Orthorhombic CuPd5AuSn from first principles

This crystal was built from Cu6InSn (P-6m2) by replacing In by Au, then replacing 83.3% of the Cu by Pd in an ordered pattern.

Structure relaxed by r2SCAN in our DFT code. Relaxed separately: the hybrid HSE06 (our DFT code), PBEsol (our DFT code) and the machine-learned potential PET-MAD-S 1.6.

Computing times, on virtual CPUs of a shared AMD EPYC server
Method | k-points | One run
r2SCAN (our DFT code) | 8×8×8 | 2.5 min on 1 CPU
r2SCAN (GPAW) | 8×8×8 | not given
PBEsol (our DFT code) | 8×8×8 | 98 s on 1 CPU
mBEEF (VASP) | 8×8×8 | not given
HSE06 (our DFT code) | 7×7×7 | 71 s on 8 CPUs
PET-MAD-S 1.6 | n/a | 1.3 s on 1 CPU
One run is the wall time to compute the 8-atom cell from scratch, at fixed geometry with those k-points, plus any analysis of its bands, orbitals and charges, which differs between methods.

HSE06 tends to make a metal's bands too wide and its moments too large, so a GGA is often nearer to measurement. The density of states is a broadened average over interpolated bands, and can be 20% or more from the value at the Fermi level itself.

The crystal is orthorhombic (Amm2). Its primitive cell in JSON:
{"lattice_angstrom": [[5.5201, -0.1069, 0.0], [-2.8526, 4.9409, 0.0], [0.0, 0.0, 4.5888]], "species": ["Pd", "Pd", "Pd", "Pd", "Pd", "Cu", "Au", "Sn"], "fractional": [[0.4795, 0.4931, 0.0], [0.4795, 0.9864, 0.0], [0.8597, 0.1863, 0.5], [0.3542, 0.1771, 0.5], [0.8597, 0.6733, 0.5], [0.9569, 0.4784, 0.0], [0.9865, 0.9933, 0.0], [0.3575, 0.6787, 0.5]]}

Property | r2SCAN | HSE06 | PBEsol | PET-MAD-S 1.6
Formation energy (eV/atom) | −0.285 | −0.410 | −0.289 | −0.258
Volume per atom (Å³) | 15.47 | 15.53 | 15.12 | 15.55
Bulk modulus (GPa) | n/a | n/a | n/a | 151
Density of states within 0.4 eV of E_F (states/eV per atom) | 0.43 | 0.27 | 0.52 | n/a

It has no band gap in r2SCAN. It has none in HSE06 either.

At 0 K, PET-MAD-S 1.6 finds no imaginary vibration in a supercell of 64 atoms. Its r2SCAN energy of mixing from Cu6AuSn and Pd6AuSn in the P-6m2 structure is −47 meV/atom.